Relaxed structures: Hf3Zr2N5

The amount of O in Hf3Zr2N5 was varied, by putting it in place of one N atom (site 3 of 3) in cells of 30, 20 and 10 atoms. In each cell the atoms and the lattice relaxed.

Hf3Zr2N5 (C2/m), relaxed in PBEsol (Quantum ESPRESSO):
{"group": "C2/m", "cell": {"a": 10.622, "b": 3.193, "c": 7.825, "beta": 119.56}, "sites": [["Hf", "2a", 0, 0, 0], ["Hf", "4i", 0.0992, 0.5, 0.4011], ["N", "2c", 0, 0, 0.5], ["N", "4i", 0.0937, 0.5, 0.8976], ["N", "4i", 0.197, 0, 0.303], ["Zr", "4i", 0.201, 0, 0.8027]]}

O substituting for N (site 3 of 3) in Hf3Zr2N5 (C2/m), 6.67% O, relaxed in PBEsol (Quantum ESPRESSO):
{"group": "C2/m", "cell": {"a": 10.639, "b": 9.582, "c": 7.814, "beta": 119.53}, "sites": [["Hf", "2a", 0, 0, 0], ["Hf", "4g", 0, 0.3317, 0], ["Hf", "4i", 0.0977, 0.5, 0.4012], ["Hf", "8j", 0.1021, 0.1722, 0.3976], ["N", "4h", 0, 0.3307, 0.5], ["N", "4i", 0.0924, 0.5, 0.8974], ["N", "4i", 0.1961, 0, 0.3049], ["N", "8j", 0.0936, 0.1658, 0.8954], ["N", "8j", 0.1979, 0.3345, 0.3035], ["O", "2c", 0, 0, 0.5], ["Zr", "4i", 0.2066, 0, 0.8099], ["Zr", "8j", 0.202, 0.3339, 0.8035]]}

O substituting for N (site 3 of 3) in Hf3Zr2N5 (C2/m), 10% O, relaxed in PBEsol (Quantum ESPRESSO):
{"group": "P-1", "cell": {"a": 5.542, "b": 6.39, "c": 7.15, "alpha": 102.93, "beta": 97.54, "gamma": 106.72}, "sites": [["Hf", "2i", 0.0018, 0.751, 0.9985], ["Hf", "2i", 0.1942, 0.1398, 0.3977], ["Hf", "2i", 0.1954, 0.6567, 0.3983], ["N", "1f", 0.5, 0, 0.5], ["N", "2i", 0.088, 0.6945, 0.6944], ["N", "2i", 0.0934, 0.1994, 0.6984], ["N", "2i", 0.2892, 0.5972, 0.1047], ["N", "2i", 0.2927, 0.1003, 0.1032], ["O", "1h", 0.5, 0.5, 0.5], ["Zr", "2i", 0.3965, 0.551, 0.8105], ["Zr", "2i", 0.3983, 0.0506, 0.8007]]}

O substituting for N (site 3 of 3) in Hf3Zr2N5 (C2/m), 20% O, relaxed in PBEsol (Quantum ESPRESSO):
10
Lattice="0 -3.1959 0 -5.3231 1.598 -0.0119 -1.4671 1.598 -6.7983" pbc="T T T"
N -2.869 0 -6.081
Zr -4.409 1.598 -5.503
N -5.858 0 -4.751
Hf -1.877 0 -4.108
O -3.395 1.598 -3.405
Hf -4.913 0 -2.702
N -0.932 0 -2.059
Zr -2.381 -1.598 -1.308
N -3.921 0 -0.73
Hf 0 0 0
